Relaxed structures: Hf3S2Se3Te

One point defect at a time was put into Hf3S2Se3Te: Te vacancy; Li interstitial. The perfect cell has 36 atoms. Its lattice was held, and the atoms relaxed.

Hf3S2Se3Te (P3m1), relaxed in PBE+D3(BJ) (VASP):
{"group": "P3m1", "cell": {"a": 3.686, "c": 18.315}, "sites": [["Hf", "1a", 0, 0, 0.3431], ["Hf", "1a", 0, 0, 0.6749], ["Hf", "1a", 0, 0, 0.9971], ["S", "1b", "1/3", "2/3", 0.0735], ["S", "1b", "1/3", "2/3", 0.7506], ["Se", "1b", "1/3", "2/3", 0.428], ["Se", "1c", "2/3", "1/3", 0.5863], ["Se", "1c", "2/3", "1/3", 0.9089], ["Te", "1c", "2/3", "1/3", 0.2375]]}

A neutral Te vacancy in Hf3S2Se3Te (P3m1), 36-atom cell, relaxed in PBE+D3(BJ) (VASP):
{"group": "P3m1", "cell": {"a": 7.371, "c": 18.315}, "sites": [["Hf", "1b", "1/3", "2/3", 0.0017], ["Hf", "1b", "1/3", "2/3", 0.3255], ["Hf", "1b", "1/3", "2/3", 0.658], ["Hf", "3d", 0.3294, 0.1647, 0.6573], ["Hf", "3d", 0.333, 0.1665, 0.0021], ["Hf", "3d", 0.3333, 0.1666, 0.3253], ["S", "1c", "2/3", "1/3", 0.2496], ["S", "1c", "2/3", "1/3", 0.9258], ["S", "3d", 0.1663, 0.3327, 0.9255], ["S", "3d", 0.1668, 0.3335, 0.2496], ["Se", "1a", 0, 0, 0.0906], ["Se", "1a", 0, 0, 0.414], ["Se", "1c", "2/3", "1/3", 0.5752], ["Se", "3d", 0.0003, 0.5002, 0.0902], ["Se", "3d", 0.1667, 0.3335, 0.5724], ["Se", "3d", 0.5001, 0.0001, 0.4142], ["Te", "3d", 0.5012, 0.0024, 0.7624]]}

A neutral Li interstitial in Hf3S2Se3Te (P3m1), 36-atom cell, relaxed in PBE+D3(BJ) (VASP):
{"group": "P3m1", "cell": {"a": 7.371, "c": 18.315}, "sites": [["Hf", "1a", 0, 0, 0.3339], ["Hf", "1a", 0, 0, 0.655], ["Hf", "1a", 0, 0, 0.9945], ["Hf", "3d", 0.0018, 0.5009, 0.325], ["Hf", "3d", 0.5001, 0.0001, 0.6551], ["Hf", "3d", 0.5014, 0.0029, 0.9975], ["Li", "1a", 0, 0, 0.168], ["S", "1b", "1/3", "2/3", 0.2478], ["S", "1b", "1/3", "2/3", 0.9225], ["S", "3d", 0.3269, 0.1635, 0.2498], ["S", "3d", 0.3345, 0.1673, 0.9203], ["Se", "1b", "1/3", "2/3", 0.5705], ["Se", "1c", "2/3", "1/3", 0.087], ["Se", "1c", "2/3", "1/3", 0.4123], ["Se", "3d", 0.1672, 0.3344, 0.0859], ["Se", "3d", 0.1696, 0.3392, 0.4157], ["Se", "3d", 0.3335, 0.1667, 0.5702], ["Te", "1c", "2/3", "1/3", 0.7603], ["Te", "3d", 0.1667, 0.3334, 0.7603]]}
